Relaxed structures: SnSSe

In SnSSe, one Se atom in 12 (site 2 of 3) was replaced by P, Cl or Bi. All runs used one cell of 36 atoms, in which the atoms and the lattice relaxed.

SnSSe (P3m1), relaxed in r2SCAN+D3(BJ) (VASP):
{"group": "P3m1", "cell": {"a": 3.744, "c": 18.312}, "sites": [["S", "1b", "1/3", "2/3", 0.5869], ["S", "1b", "1/3", "2/3", 0.921], ["S", "1c", "2/3", "1/3", 0.0774], ["Se", "1b", "1/3", "2/3", 0.245], ["Se", "1c", "2/3", "1/3", 0.4197], ["Se", "1c", "2/3", "1/3", 0.7526], ["Sn", "1a", 0, 0, 0.3324], ["Sn", "1a", 0, 0, 0.6657], ["Sn", "1a", 0, 0, 0.9993]]}

SnSSe (P3m1), relaxed in PBE+D3(BJ) (GPAW):
{"group": "P3m1", "cell": {"a": 3.749, "c": 17.834}, "sites": [["S", "1b", "1/3", "2/3", 0.0817], ["S", "1b", "1/3", "2/3", 0.4163], ["S", "1c", "2/3", "1/3", 0.9195], ["Se", "1b", "1/3", "2/3", 0.7583], ["Se", "1c", "2/3", "1/3", 0.2444], ["Se", "1c", "2/3", "1/3", 0.5771], ["Sn", "1a", 0, 0, 0.0005], ["Sn", "1a", 0, 0, 0.3346], ["Sn", "1a", 0, 0, 0.6676]]}

P substituting for Se (site 2 of 3) in SnSSe (P3m1), 1 in 12, spin-polarized, relaxed in r2SCAN+D3(BJ) (VASP):
{"group": "P3m1", "cell": {"a": 7.453, "c": 18.41}, "sites": [["P", "1a", 0, 0, 0.5822], ["S", "1a", 0, 0, 0.9231], ["S", "1b", "1/3", "2/3", 0.0795], ["S", "1b", "1/3", "2/3", 0.4129], ["S", "3d", 0.0007, 0.5003, 0.9231], ["S", "3d", 0.333, 0.1665, 0.413], ["S", "3d", 0.3337, 0.1669, 0.0793], ["Se", "1a", 0, 0, 0.2474], ["Se", "1b", "1/3", "2/3", 0.7509], ["Se", "3d", 0.3385, 0.1692, 0.7568], ["Se", "3d", 0.5, 0.0001, 0.2476], ["Se", "3d", 0.5009, 0.0019, 0.579], ["Sn", "1c", "2/3", "1/3", 0.0008], ["Sn", "1c", "2/3", "1/3", 0.3345], ["Sn", "1c", "2/3", "1/3", 0.6672], ["Sn", "3d", 0.1623, 0.3246, 0.6663], ["Sn", "3d", 0.1666, 0.3332, 0.3343], ["Sn", "3d", 0.1667, 0.3334, 0.0013]]}

P substituting for Se (site 2 of 3) in SnSSe (P3m1), 1 in 12, spin-polarized, relaxed in PBE+D3(BJ) (GPAW):
{"group": "P3m1", "cell": {"a": 7.459, "c": 17.936}, "sites": [["P", "1a", 0, 0, 0.5786], ["S", "1a", 0, 0, 0.9201], ["S", "1b", "1/3", "2/3", 0.0826], ["S", "1b", "1/3", "2/3", 0.4164], ["S", "3d", 0.001, 0.5005, 0.9201], ["S", "3d", 0.3322, 0.1661, 0.4168], ["S", "3d", 0.334, 0.167, 0.0821], ["Se", "1a", 0, 0, 0.2446], ["Se", "1b", "1/3", "2/3", 0.7534], ["Se", "3d", 0.3389, 0.1695, 0.7598], ["Se", "3d", 0.5003, 0.0007, 0.2451], ["Se", "3d", 0.5009, 0.0018, 0.575], ["Sn", "1c", "2/3", "1/3", 0.0006], ["Sn", "1c", "2/3", "1/3", 0.3357], ["Sn", "1c", "2/3", "1/3", 0.6665], ["Sn", "3d", 0.1621, 0.3241, 0.6656], ["Sn", "3d", 0.1666, 0.3332, 0.3348], ["Sn", "3d", 0.1667, 0.3335, 0.0013]]}

Cl substituting for Se (site 2 of 3) in SnSSe (P3m1), 1 in 12, relaxed in r2SCAN+D3(BJ) (VASP):
{"group": "P3m1", "cell": {"a": 7.491, "c": 18.304}, "sites": [["Cl", "1a", 0, 0, 0.5816], ["S", "1a", 0, 0, 0.9227], ["S", "1b", "1/3", "2/3", 0.0795], ["S", "1b", "1/3", "2/3", 0.413], ["S", "3d", 0.0001, 0.5, 0.9226], ["S", "3d", 0.3321, 0.166, 0.0796], ["S", "3d", 0.3323, 0.1661, 0.4136], ["Se", "1a", 0, 0, 0.2472], ["Se", "1b", "1/3", "2/3", 0.7602], ["Se", "3d", 0.0014, 0.5007, 0.5779], ["Se", "3d", 0.3303, 0.1652, 0.7523], ["Se", "3d", 0.5001, 0.0002, 0.2474], ["Sn", "1c", "2/3", "1/3", 0.0016], ["Sn", "1c", "2/3", "1/3", 0.3347], ["Sn", "1c", "2/3", "1/3", 0.6644], ["Sn", "3d", 0.1666, 0.3331, 0.0012], ["Sn", "3d", 0.1666, 0.3332, 0.3341], ["Sn", "3d", 0.1731, 0.3462, 0.6696]]}

Cl substituting for Se (site 2 of 3) in SnSSe (P3m1), 1 in 12, relaxed in PBE+D3(BJ) (GPAW):
{"group": "P3m1", "cell": {"a": 7.499, "c": 17.837}, "sites": [["Cl", "1a", 0, 0, 0.5788], ["S", "1a", 0, 0, 0.92], ["S", "1b", "1/3", "2/3", 0.0825], ["S", "1b", "1/3", "2/3", 0.4158], ["S", "3d", 0.3317, 0.1658, 0.0827], ["S", "3d", 0.3325, 0.1663, 0.4164], ["S", "3d", 0.5, 0.0001, 0.9198], ["Se", "1a", 0, 0, 0.2438], ["Se", "1b", "1/3", "2/3", 0.7637], ["Se", "3d", 0.0007, 0.5004, 0.5745], ["Se", "3d", 0.3299, 0.1649, 0.7557], ["Se", "3d", 0.5, 0.0001, 0.244], ["Sn", "1c", "2/3", "1/3", 0.0019], ["Sn", "1c", "2/3", "1/3", 0.3345], ["Sn", "1c", "2/3", "1/3", 0.6649], ["Sn", "3d", 0.1665, 0.3331, 0.0013], ["Sn", "3d", 0.1666, 0.3332, 0.334], ["Sn", "3d", 0.1733, 0.3466, 0.6695]]}

Bi substituting for Se (site 2 of 3) in SnSSe (P3m1), 1 in 12, relaxed in r2SCAN+D3(BJ) (VASP):
{"group": "P3m1", "cell": {"a": 7.47, "c": 18.589}, "sites": [["Bi", "1a", 0, 0, 0.5573], ["S", "1a", 0, 0, 0.9245], ["S", "1b", "1/3", "2/3", 0.0793], ["S", "1b", "1/3", "2/3", 0.4106], ["S", "3d", 0.3319, 0.166, 0.4105], ["S", "3d", 0.3339, 0.1669, 0.0792], ["S", "3d", 0.5, 0.0001, 0.9245], ["Se", "1a", 0, 0, 0.2466], ["Se", "1b", "1/3", "2/3", 0.7568], ["Se", "3d", 0.0008, 0.5004, 0.5813], ["Se", "3d", 0.0027, 0.5013, 0.2461], ["Se", "3d", 0.3441, 0.1721, 0.759], ["Sn", "1c", "2/3", "1/3", 0.0017], ["Sn", "1c", "2/3", "1/3", 0.3307], ["Sn", "1c", "2/3", "1/3", 0.6662], ["Sn", "3d", 0.1649, 0.3299, 0.6741], ["Sn", "3d", 0.1667, 0.3334, 0.0019], ["Sn", "3d", 0.1668, 0.3337, 0.3322]]}

Bi substituting for Se (site 2 of 3) in SnSSe (P3m1), 1 in 12, relaxed in PBE+D3(BJ) (GPAW):
{"group": "P3m1", "cell": {"a": 7.471, "c": 18.12}, "sites": [["Bi", "1a", 0, 0, 0.5498], ["S", "1a", 0, 0, 0.9214], ["S", "1b", "1/3", "2/3", 0.082], ["S", "1b", "1/3", "2/3", 0.4146], ["S", "3d", 0.3327, 0.1664, 0.415], ["S", "3d", 0.334, 0.167, 0.0822], ["S", "3d", 0.5003, 0.0007, 0.9217], ["Se", "1a", 0, 0, 0.2446], ["Se", "1b", "1/3", "2/3", 0.7598], ["Se", "3d", 0.003, 0.5015, 0.2437], ["Se", "3d", 0.0045, 0.5023, 0.5774], ["Se", "3d", 0.3456, 0.1728, 0.7615], ["Sn", "1c", "2/3", "1/3", 0.0018], ["Sn", "1c", "2/3", "1/3", 0.3307], ["Sn", "1c", "2/3", "1/3", 0.6641], ["Sn", "3d", 0.1648, 0.3295, 0.6738], ["Sn", "3d", 0.1667, 0.3333, 0.0018], ["Sn", "3d", 0.167, 0.3339, 0.3333]]}
